Computed properties of Ag4InSnSb2 (P-4m2)

The starting structure is that of Ag3In (Pm-3m), with 1/3 of the Ag replaced by Sb and 1/2 of the In replaced by Sn in one ordered arrangement.

VASP relaxed the cell in PBEsol, with PBE PAW potentials (Ag, In_d, Sn_d, Sb), a 450 eV cutoff, Gaussian smearing of 0.1 eV. That geometry also served for the hybrid HSE06 (VASP). A copy was also relaxed with the machine-learned potential PET-MAD-S 1.6 and r2SCAN (VASP).

Computing times, on virtual CPUs of a shared Intel Xeon server
Method | k-points | One run
PBEsol (VASP) | 9×9×4 | 2.2 min on 1 CPU
r2SCAN (VASP) | 9×9×4 | 3.2 min on 2 CPUs
rMS-RPBEl (VASP) | 9×9×4 | 2.4 min on 2 CPUs
HSE06 (VASP) | 8×8×4 | 20 min on 16 CPUs
HSEsol (VASP) | 8×8×4 | 20 min on 16 CPUs
PET-MAD-S 1.6 | n/a | under 1 s on 1 CPU
One run is the wall time to compute the 8-atom cell from scratch, at fixed geometry with those k-points, plus any analysis of its bands, orbitals and charges, which differs between methods. HSE06 (VASP) takes its exact exchange from every second k-point along each axis. HSEsol (VASP) takes its exact exchange from every second k-point along each axis.

A machine-learned potential finds that this structure, once disturbed, distorts and gains at least 22 meV per atom. HSE06 tends to make a metal's bands too wide and its moments too large, so a GGA is often nearer to measurement. The density of states is a broadened average over interpolated bands, and can be 20% or more from the value at the Fermi level itself.

Property | Method and value
Formation energy (eV/atom) | PBEsol gives 0.090, PET-MAD-S 1.6 gives 0.146, r2SCAN gives 0.153
Volume per atom (Å³) | PBEsol gives 21.06, PET-MAD-S 1.6 gives 22.33, r2SCAN gives 21.96
Density of states at E_F (states/eV per atom) | PBEsol gives 0.36, HSE06 gives 0.27, r2SCAN gives 0.32

It has no band gap in PBEsol. It has none in HSE06 or HSEsol either.

At 0 K, PET-MAD-S 1.6 finds almost no stiffness against one strain. In PBEsol it is unstable against its elements.

{"space_group": "P-4m2 (No. 115)", "abc_angstrom": [4.288, 4.288, 9.164], "angles": [90, 90, 90], "sites": [["Ag", "2g", 0, 0.5, 0.2458], ["Ag", "1b", 0.5, 0.5, 0], ["Ag", "1c", 0.5, 0.5, 0.5], ["In", "1a", 0, 0, 0], ["Sn", "1d", 0, 0, 0.5], ["Sb", "2g", 0.5, 0, 0.2448]]}